Relaxed structures: CaPbSn2O6

The amount of Sc in CaPbSn2O6 was varied, by putting it in place of one Ca atom in cells of 60 and 40 atoms. In each cell the atoms and the lattice relaxed.

CaPbSn2O6 (Amm2), relaxed in r2SCAN:
{"group": "Amm2", "cell": {"a": 3.809, "b": 7.744, "c": 9.601}, "sites": [["Ca", "2a", 0, 0, 0.9443], ["O", "2b", 0.5, 0, 0.3126], ["O", "2b", 0.5, 0, 0.7688], ["O", "4d", 0, 0.2427, 0.299], ["O", "4e", 0.5, 0.1997, 0.0273], ["Pb", "2a", 0, 0, 0.4604], ["Sn", "4e", 0.5, 0.2453, 0.2266]]}

CaPbSn2O6 (Amm2), relaxed in PBEsol:
{"group": "Amm2", "cell": {"a": 3.789, "b": 7.726, "c": 9.674}, "sites": [["Ca", "2a", 0, 0, 0.943], ["O", "2b", 0.5, 0, 0.3126], ["O", "2b", 0.5, 0, 0.7719], ["O", "4d", 0, 0.2436, 0.3012], ["O", "4e", 0.5, 0.1997, 0.0266], ["Pb", "2a", 0, 0, 0.4598], ["Sn", "4e", 0.5, 0.2454, 0.2246]]}

Sc substituting for Ca in CaPbSn2O6 (Amm2), 16.7% Sc, relaxed in r2SCAN:
{"group": "C2", "cell": {"a": 17.203, "b": 9.487, "c": 10.917, "beta": 107.66}, "sites": [["Ca", "2b", 0, 0.4382, 0.5], ["Ca", "4c", 0.1693, 0.4428, 0.3381], ["Ca", "4c", 0.1738, 0.9423, 0.8342], ["O", "4c", 0.0049, 0.0261, 0.8075], ["O", "4c", 0.0068, 0.5276, 0.2832], ["O", "4c", 0.08, 0.7789, 0.922], ["O", "4c", 0.0813, 0.3157, 0.9177], ["O", "4c", 0.0815, 0.8149, 0.4153], ["O", "4c", 0.0824, 0.7975, 0.1649], ["O", "4c", 0.0828, 0.3128, 0.1651], ["O", "4c", 0.083, 0.8087, 0.666], ["O", "4c", 0.0831, 0.2612, 0.4169], ["O", "4c", 0.0863, 0.2851, 0.6759], ["O", "4c", 0.1323, 0.0274, 0.0528], ["O", "4c", 0.1446, 0.5267, 0.5502], ["O", "4c", 0.1851, 0.5266, 0.1163], ["O", "4c", 0.1869, 0.0227, 0.6206], ["O", "4c", 0.2464, 0.2939, 0.9968], ["O", "4c", 0.2468, 0.7963, 0.4944], ["O", "4c", 0.2491, 0.815, 0.2494], ["O", "4c", 0.2492, 0.2603, 0.2494], ["Pb", "2a", 0, 0.4678, 0], ["Pb", "2b", 0, 0.962, 0.5], ["Pb", "4c", 0.1587, 0.4604, 0.823], ["Pb", "4c", 0.1632, 0.9643, 0.3245], ["Sc", "2a", 0, 0.9355, 0], ["Sn", "4c", 0.0003, 0.7307, 0.7474], ["Sn", "4c", 0.0011, 0.2261, 0.2422], ["Sn", "4c", 0.1616, 0.2282, 0.0801], ["Sn", "4c", 0.1641, 0.7293, 0.5796], ["Sn", "4c", 0.1695, 0.7284, 0.0862], ["Sn", "4c", 0.1699, 0.2244, 0.5872]]}

Sc substituting for Ca in CaPbSn2O6 (Amm2), 16.7% Sc, relaxed in PBEsol:
{"group": "C2", "cell": {"a": 17.191, "b": 9.488, "c": 10.902, "beta": 107.68}, "sites": [["Ca", "2b", 0, 0.4365, 0.5], ["Ca", "4c", 0.1708, 0.4407, 0.3401], ["Ca", "4c", 0.1755, 0.9403, 0.833], ["O", "4c", 0.003, 0.5263, 0.2823], ["O", "4c", 0.0031, 0.0248, 0.807], ["O", "4c", 0.0805, 0.7829, 0.9219], ["O", "4c", 0.0809, 0.3161, 0.9178], ["O", "4c", 0.0809, 0.8157, 0.4146], ["O", "4c", 0.0816, 0.7966, 0.1636], ["O", "4c", 0.0832, 0.3167, 0.1663], ["O", "4c", 0.0837, 0.2629, 0.4171], ["O", "4c", 0.0838, 0.8111, 0.666], ["O", "4c", 0.0858, 0.2854, 0.6753], ["O", "4c", 0.1306, 0.0265, 0.0548], ["O", "4c", 0.1434, 0.5248, 0.548], ["O", "4c", 0.185, 0.5248, 0.115], ["O", "4c", 0.1879, 0.0216, 0.6223], ["O", "4c", 0.2462, 0.7978, 0.4935], ["O", "4c", 0.2462, 0.2946, 0.9979], ["O", "4c", 0.2489, 0.2611, 0.2505], ["O", "4c", 0.249, 0.8163, 0.2486], ["Pb", "2a", 0, 0.4692, 0], ["Pb", "2b", 0, 0.9629, 0.5], ["Pb", "4c", 0.1575, 0.4614, 0.8223], ["Pb", "4c", 0.1611, 0.9654, 0.3204], ["Sc", "2a", 0, 0.9349, 0], ["Sn", "4c", 0.0012, 0.73, 0.7475], ["Sn", "4c", 0.0014, 0.2253, 0.2422], ["Sn", "4c", 0.161, 0.2274, 0.0804], ["Sn", "4c", 0.1637, 0.7274, 0.5782], ["Sn", "4c", 0.1699, 0.7271, 0.0858], ["Sn", "4c", 0.1705, 0.2235, 0.5881]]}

Sc substituting for Ca in CaPbSn2O6 (Amm2), 25% Sc, relaxed in r2SCAN:
{"group": "Imm2", "cell": {"a": 7.774, "b": 15.224, "c": 9.612}, "sites": [["Ca", "2b", 0, 0.5, 0.0536], ["Ca", "4d", 0, 0.2542, 0.0619], ["O", "4c", 0.2377, 0, 0.1978], ["O", "4c", 0.2484, 0, 0.6912], ["O", "4d", 0, 0.1224, 0.6862], ["O", "4d", 0, 0.124, 0.2233], ["O", "4d", 0, 0.3732, 0.2419], ["O", "4d", 0, 0.379, 0.685], ["O", "8e", 0.1839, 0.1077, 0.9745], ["O", "8e", 0.1981, 0.3726, 0.9705], ["O", "8e", 0.2392, 0.2481, 0.7028], ["Pb", "2a", 0, 0, 0.5357], ["Pb", "2b", 0, 0.5, 0.533], ["Pb", "4d", 0, 0.2453, 0.5435], ["Sc", "2a", 0, 0, 0.0664], ["Sn", "8e", 0.2427, 0.1215, 0.7768], ["Sn", "8e", 0.2446, 0.3747, 0.7709]]}

Sc substituting for Ca in CaPbSn2O6 (Amm2), 25% Sc, relaxed in PBEsol:
{"group": "Imm2", "cell": {"a": 7.771, "b": 15.16, "c": 9.628}, "sites": [["Ca", "2b", 0, 0.5, 0.944], ["Ca", "4d", 0, 0.2541, 0.9377], ["O", "4c", 0.2415, 0, 0.8055], ["O", "4c", 0.2475, 0, 0.3103], ["O", "4d", 0, 0.1207, 0.7788], ["O", "4d", 0, 0.1231, 0.3132], ["O", "4d", 0, 0.3744, 0.7599], ["O", "4d", 0, 0.3773, 0.3162], ["O", "8e", 0.1835, 0.1084, 0.0235], ["O", "8e", 0.1979, 0.3724, 0.0286], ["O", "8e", 0.2429, 0.248, 0.2995], ["Pb", "2a", 0, 0, 0.4641], ["Pb", "2b", 0, 0.5, 0.4669], ["Pb", "4d", 0, 0.2451, 0.4572], ["Sc", "2a", 0, 0, 0.9311], ["Sn", "8e", 0.2426, 0.1215, 0.2212], ["Sn", "8e", 0.2442, 0.3747, 0.2282]]}
